Relaxed structures: Ta2W3C2N3

Biaxial strain was applied to Ta2W3C2N3 in the (0001) plane. Positive strain is tensile. The atoms and the rest of the lattice relaxed, so that the only stress is the imposed one.

Ta2W3C2N3 (P3m1), -0.5% biaxial strain in the (0001) plane, relaxed in PBEsol (VASP):
{"group": "P3m1", "cell": {"a": 2.893, "c": 14.251}, "sites": [["C", "1a", 0, 0, 0.3956], ["C", "1a", 0, 0, 0.8008], ["N", "1a", 0, 0, 0.2002], ["N", "1a", 0, 0, 0.6052], ["N", "1a", 0, 0, 0.9975], ["Ta", "1b", "1/3", "2/3", 0.0993], ["Ta", "1b", "1/3", "2/3", 0.5001], ["W", "1b", "1/3", "2/3", 0.3003], ["W", "1b", "1/3", "2/3", 0.7023], ["W", "1b", "1/3", "2/3", 0.8987]]}

Ta2W3C2N3 (P3m1), +0.5% biaxial strain in the (0001) plane, relaxed in PBEsol (VASP):
{"group": "P3m1", "cell": {"a": 2.922, "c": 14.19}, "sites": [["C", "1a", 0, 0, 0.3956], ["C", "1a", 0, 0, 0.8008], ["N", "1a", 0, 0, 0.2], ["N", "1a", 0, 0, 0.6051], ["N", "1a", 0, 0, 0.9977], ["Ta", "1b", "1/3", "2/3", 0.0993], ["Ta", "1b", "1/3", "2/3", 0.5001], ["W", "1b", "1/3", "2/3", 0.3003], ["W", "1b", "1/3", "2/3", 0.7023], ["W", "1b", "1/3", "2/3", 0.8987]]}

Ta2W3C2N3 (P3m1), +1% biaxial strain in the (0001) plane, relaxed in PBEsol (VASP):
{"group": "P3m1", "cell": {"a": 2.937, "c": 14.162}, "sites": [["C", "1a", 0, 0, 0.3957], ["C", "1a", 0, 0, 0.8009], ["N", "1a", 0, 0, 0.1999], ["N", "1a", 0, 0, 0.6051], ["N", "1a", 0, 0, 0.9978], ["Ta", "1b", "1/3", "2/3", 0.0993], ["Ta", "1b", "1/3", "2/3", 0.5001], ["W", "1b", "1/3", "2/3", 0.3004], ["W", "1b", "1/3", "2/3", 0.7023], ["W", "1b", "1/3", "2/3", 0.8987]]}

Ta2W3C2N3 (P3m1), +1% biaxial strain in the (0001) plane, other dimensions held, relaxed in PBEsol (VASP):
{"group": "P3m1", "cell": {"a": 2.937, "c": 14.22}, "sites": [["C", "1a", 0, 0, 0.3956], ["C", "1a", 0, 0, 0.8009], ["N", "1a", 0, 0, 0.1999], ["N", "1a", 0, 0, 0.6052], ["N", "1a", 0, 0, 0.9977], ["Ta", "1b", "1/3", "2/3", 0.0993], ["Ta", "1b", "1/3", "2/3", 0.5001], ["W", "1b", "1/3", "2/3", 0.3004], ["W", "1b", "1/3", "2/3", 0.7023], ["W", "1b", "1/3", "2/3", 0.8986]]}
